Monoclinic LiBiO3 from first principles

LiBiO3 was modelled from LiNbO3 (R-3c) by replacing Nb by Bi, then relaxing it anew from a structure of space group C2/m.

Method
PBEsol: plane-wave DFT (VASP), gave the structure
PBE0@PBE: hybrid DFT (GPAW), at the PBEsol geometry
MACE-MPA-0: machine-learned potential, relaxed for itself
mBJ: DFT with a model potential (VASP), at the PBEsol geometry

Computing times, on virtual CPUs of a shared server
Method | k-points | One run
PBEsol (VASP) | 6×6×5 | not given
mBJ (VASP) | 6×6×5 | not given
PBE0@PBE (GPAW) | 3×3×3 | 3.2 min on 2 CPUs
MACE-MPA-0 | n/a | under 1 s on 1 CPU
One run is the wall time to compute the 10-atom cell from scratch, at fixed geometry with those k-points, plus any analysis of its bands, orbitals and charges, which differs between methods.

A machine-learned potential finds that this structure, once disturbed, distorts and gains at least 7 meV per atom. Spin-orbit coupling is left out of the properties listed below, though the crystal holds Bi.

Structure
{"space_group": "C2/m (No. 12)", "abc_angstrom": [5.325, 10.093, 5.222], "angles": [90, 103.96, 90], "sites": [["Li", "4h", 0, 0.3386, 0.5], ["O", "4i", 0.2099, 0, 0.2202], ["O", "8j", 0.2533, 0.2942, 0.2505], ["Bi", "4g", 0, 0.1579, 0]]}

Li has 6 O at 2.10 to 2.47 Å; Bi has 6 O at 2.12 to 2.14 Å.

Properties
Band gap (eV): PBEsol gives 1.10, PBE0@PBE gives 3.08, mBJ gives 2.22
Formation energy (eV/atom): PBEsol gives −1.256, MACE-MPA-0 gives −1.330
Volume per atom (Å³): PBEsol gives 13.62, MACE-MPA-0 gives 14.15
Harmonic-mean electron mass (m_e): PBEsol gives 0.371, mBJ gives 0.582
Highest TO phonon at Γ (cm⁻¹): PBEsol gives 561, MACE-MPA-0 gives 572

In PBEsol the gap is indirect; the valence edge is mainly O p; the conduction edge is mainly O p and Bi s.

Stability
At 0 K, PBEsol finds it unstable against strain. In PBEsol another structure, of space group R-3c, lies 25 meV/atom lower.